Relaxed structures: Na2SrSnI6

One point defect at a time was put into Na2SrSnI6: Na vacancy (site 1 of 2); Sr vacancy. The perfect cell has 40 atoms. Its lattice was held, and the atoms relaxed.

A neutral Na vacancy (site 1 of 2) in Na2SrSnI6 (R3), 40-atom cell, spin-polarized, relaxed in r2SCAN:
{"group": "R3", "cell": {"a": 16.147, "c": 22.069}, "sites": [["I", "9b", 0.0006, 0.656, 0.4017], ["I", "9b", 0.0053, 0.3336, 0.2411], ["I", "9b", 0.0078, 0.1579, 0.4051], ["I", "9b", 0.0125, 0.8375, 0.2384], ["I", "9b", 0.0149, 0.1801, 0.7385], ["I", "9b", 0.1639, 0.6761, 0.2388], ["I", "9b", 0.1661, 0.1647, 0.9067], ["I", "9b", 0.1747, 0.489, 0.7353], ["Na", "3a", 0, 0, 0.5042], ["Na", "9b", 0.166, 0.8296, 0.8336], ["Na", "9b", 0.1667, 0.3373, 0.3329], ["Sn", "3a", 0, 0, 0.3129], ["Sn", "9b", 0.1686, 0.8285, 0.6478], ["Sr", "3a", 0, 0, 0.8188], ["Sr", "9b", 0.0012, 0.4955, 0.809]]}

A neutral Na vacancy (site 1 of 2) in Na2SrSnI6 (R3), 40-atom cell, spin-polarized, relaxed in PBEsol:
{"group": "R3", "cell": {"a": 16.022, "c": 21.65}, "sites": [["I", "9b", 0.0008, 0.6559, 0.4021], ["I", "9b", 0.0012, 0.8376, 0.9079], ["I", "9b", 0.0071, 0.3355, 0.2406], ["I", "9b", 0.0072, 0.1562, 0.4056], ["I", "9b", 0.0147, 0.8387, 0.2389], ["I", "9b", 0.0174, 0.1805, 0.7374], ["I", "9b", 0.161, 0.676, 0.2377], ["I", "9b", 0.1764, 0.4894, 0.7358], ["Na", "3a", 0, 0, 0.5063], ["Na", "9b", 0.1661, 0.3375, 0.3336], ["Na", "9b", 0.1662, 0.8293, 0.8345], ["Sn", "3a", 0, 0, 0.3128], ["Sn", "9b", 0.1673, 0.8278, 0.6469], ["Sr", "3a", 0, 0, 0.8184], ["Sr", "9b", 0.0025, 0.4957, 0.8076]]}

A neutral Sr vacancy in Na2SrSnI6 (R3), 40-atom cell, spin-polarized, relaxed in r2SCAN:
{"group": "R3", "cell": {"a": 16.147, "c": 22.069}, "sites": [["I", "9b", 0.0003, 0.3406, 0.9088], ["I", "9b", 0.0046, 0.1562, 0.4058], ["I", "9b", 0.0078, 0.8321, 0.2404], ["I", "9b", 0.0126, 0.6786, 0.7346], ["I", "9b", 0.0215, 0.1821, 0.7345], ["I", "9b", 0.1625, 0.6728, 0.2401], ["I", "9b", 0.1742, 0.4896, 0.7367], ["I", "9b", 0.1746, 0.1434, 0.9003], ["Na", "3a", 0, 0, 0.5045], ["Na", "3a", 0, 0, 0.9851], ["Na", "9b", 0.0158, 0.514, 0.5053], ["Na", "9b", 0.1667, 0.339, 0.3364], ["Sn", "3a", 0, 0, 0.3133], ["Sn", "9b", 0.0012, 0.498, 0.3161], ["Sr", "9b", 0.002, 0.4991, 0.8113]]}

A neutral Sr vacancy in Na2SrSnI6 (R3), 40-atom cell, spin-polarized, relaxed in PBEsol:
{"group": "R3", "cell": {"a": 16.022, "c": 21.65}, "sites": [["I", "9b", 0.0007, 0.3424, 0.9094], ["I", "9b", 0.0038, 0.1546, 0.4065], ["I", "9b", 0.0093, 0.8326, 0.241], ["I", "9b", 0.0144, 0.6782, 0.7339], ["I", "9b", 0.0231, 0.1808, 0.7353], ["I", "9b", 0.1606, 0.6734, 0.2397], ["I", "9b", 0.1747, 0.1367, 0.8958], ["I", "9b", 0.1754, 0.4889, 0.7375], ["Na", "3a", 0, 0, 0.5063], ["Na", "3a", 0, 0, 0.9843], ["Na", "9b", 0.0171, 0.5161, 0.5069], ["Na", "9b", 0.167, 0.3398, 0.3384], ["Sn", "3a", 0, 0, 0.3131], ["Sn", "9b", 0.0014, 0.4977, 0.3151], ["Sr", "9b", 0.003, 0.4991, 0.8107]]}
